Relaxed structures: Sn2TeS2Se

Sheets with different numbers of (100) layers were taken from layered Sn2TeS2Se, stacked as in the bulk. Indices refer to the conventional cell of the ordered crystal (Cm). Each sheet stands free in vacuum, and its atoms and in-plane lattice relaxed.

Sn2TeS2Se (Cm), relaxed in LDA (SIESTA):
{"group": "Cm", "cell": {"a": 13.356, "b": 3.849, "c": 6.629, "beta": 119.5}, "sites": [["S", "2a", 0.119, 0.5, 0.282], ["S", "2a", 0.3731, 0.5, 0.2119], ["Se", "2a", 0.3581, 0, 0.6846], ["Sn", "2a", 0.0009, 0.5, 0.4923], ["Sn", "2a", 0.4935, 0.5, 0.0008], ["Te", "2a", 0.1555, 0, 0.8284]]}

A sheet of Sn2TeS2Se (Cm), 1 layer, relaxed in PBE+D3(BJ) (GPAW):
6
Lattice="6.5974 0 0 0 3.7687 0 0 0 16.4657" pbc="T T F"
Te 2.193 0 6.477
S 5.465 1.884 6.908
Sn 6.561 0 8.325
Sn 3.354 1.884 8.404
S 4.432 0 9.831
Se 1.086 1.884 9.946

A sheet of Sn2TeS2Se (Cm), 1 layer, relaxed in LDA (SIESTA):
6
Lattice="6.5903 0 0 0 3.7328 0 0 0 16.4657" pbc="T T F"
Te 2.191 0 6.479
S 5.446 1.866 6.896
Sn 6.55 0 8.309
Sn 3.359 1.866 8.426
S 4.446 0 9.845
Se 1.074 1.866 9.938

A sheet of Sn2TeS2Se (Cm), 2 layers, relaxed in PBE+D3(BJ) (GPAW):
12
Lattice="6.5721 0 0 0 3.821 0 0 0 22.4836" pbc="T T F"
Te 2.206 0 6.461
S 5.501 1.911 6.906
Sn 6.568 0 8.339
Sn 3.354 1.911 8.314
S 4.397 0 9.774
Se 1.15 1.911 9.934
Te 5.455 1.911 12.552
S 2.146 0 12.96
Sn 0.021 0 14.416
Sn 3.223 1.911 14.388
S 1.087 1.911 15.853
Se 4.365 0 15.995

A sheet of Sn2TeS2Se (Cm), 2 layers, relaxed in LDA (SIESTA):
12
Lattice="6.5832 0 0 0 3.8118 0 0 0 22.4836" pbc="T T F"
Te 2.22 0 6.567
S 5.544 1.906 7.005
Sn 0.015 0 8.448
Sn 3.387 1.906 8.398
S 4.413 0 9.878
Se 1.182 1.906 10.036
Te 5.443 1.906 12.459
S 2.128 0 12.849
Sn 0.007 0 14.321
Sn 3.201 1.906 14.286
S 1.068 1.906 15.756
Se 4.347 0 15.886
